Relaxed structures: YbAuIn2

In YbAuIn2, a fraction x of the Au atoms was replaced by Ag. Every composition used one cell of 8 atoms with 2 of these sites, and the atoms and the lattice relaxed.

YbAuIn2 (Cmcm), relaxed in r2SCAN (our DFT code) (doubtful: two programs disagree under PBEsol):
{"group": "Cmcm", "cell": {"a": 4.55, "b": 10.767, "c": 7.57}, "sites": [["Au", "4c", 0, 0.2112, 0.25], ["In", "8f", 0, 0.3665, 0.5499], ["Yb", "4c", 0, 0.0761, 0.75]]}

YbAuIn2 (Cmcm), relaxed in rMS-RPBEl (VASP):
{"group": "Cmcm", "cell": {"a": 4.545, "b": 10.674, "c": 7.656}, "sites": [["Au", "4c", 0, 0.2113, 0.25], ["In", "8f", 0, 0.3654, 0.5502], ["Yb", "4c", 0, 0.0766, 0.75]]}

YbAuIn2 (Cmcm), relaxed in r2SCAN+SOC (our DFT code):
{"group": "Cmcm", "cell": {"a": 4.526, "b": 10.725, "c": 7.557}, "sites": [["Au", "4c", 0, 0.2112, 0.25], ["In", "8f", 0, 0.3664, 0.5496], ["Yb", "4c", 0, 0.0759, 0.75]]}

YbAuIn2 (Cmcm), relaxed in HSE06 (our DFT code):
{"group": "Cmcm", "cell": {"a": 4.628, "b": 10.903, "c": 7.574}, "sites": [["Au", "4c", 0, 0.2101, 0.25], ["In", "8f", 0, 0.3644, 0.5511], ["Yb", "4c", 0, 0.0761, 0.75]]}

Yb2AgAuIn4 (Amm2), relaxed in rMS-RPBEl (VASP):
{"group": "Amm2", "cell": {"a": 7.643, "b": 4.59, "c": 10.698}, "sites": [["Ag", "2b", 0.5, 0, 0.7899], ["Au", "2a", 0, 0, 0.2095], ["In", "4c", 0.199, 0, 0.6346], ["In", "4c", 0.3004, 0, 0.3658], ["Yb", "2a", 0, 0, 0.9223], ["Yb", "2b", 0.5, 0, 0.0775]]}

Yb2AgAuIn4 (Amm2), relaxed in r2SCAN+SOC (our DFT code):
{"group": "Amm2", "cell": {"a": 7.497, "b": 4.578, "c": 10.784}, "sites": [["Ag", "2b", 0.5, 0, 0.7911], ["Au", "2a", 0, 0, 0.2086], ["In", "4c", 0.2002, 0, 0.6331], ["In", "4c", 0.2997, 0, 0.3674], ["Yb", "2a", 0, 0, 0.9218], ["Yb", "2b", 0.5, 0, 0.0776]]}

Yb2AgAuIn4 (Amm2), relaxed in HSE06 (our DFT code):
{"group": "Amm2", "cell": {"a": 7.578, "b": 4.663, "c": 10.96}, "sites": [["Ag", "2b", 0.5, 0, 0.7899], ["Au", "2a", 0, 0, 0.2095], ["In", "4c", 0.198, 0, 0.6352], ["In", "4c", 0.3013, 0, 0.3652], ["Yb", "2a", 0, 0, 0.9231], ["Yb", "2b", 0.5, 0, 0.0767]]}

YbAgIn2 (Cmcm), relaxed in PBEsol (our DFT code) (doubtful: two programs disagree under PBEsol):
{"group": "Cmcm", "cell": {"a": 4.593, "b": 10.746, "c": 7.405}, "sites": [["Ag", "4c", 0, 0.2071, 0.25], ["In", "8f", 0, 0.3678, 0.5497], ["Yb", "4c", 0, 0.0798, 0.75]]}

YbAgIn2 (Cmcm), relaxed in r2SCAN+SOC (our DFT code):
{"group": "Cmcm", "cell": {"a": 4.634, "b": 10.857, "c": 7.437}, "sites": [["Ag", "4c", 0, 0.207, 0.25], ["In", "8f", 0, 0.3683, 0.5501], ["Yb", "4c", 0, 0.0802, 0.75]]}

YbAgIn2 (Cmcm), relaxed in HSE06 (our DFT code):
{"group": "Cmcm", "cell": {"a": 4.705, "b": 11.007, "c": 7.588}, "sites": [["Ag", "4c", 0, 0.2098, 0.25], ["In", "8f", 0, 0.3659, 0.5526], ["Yb", "4c", 0, 0.0781, 0.75]]}
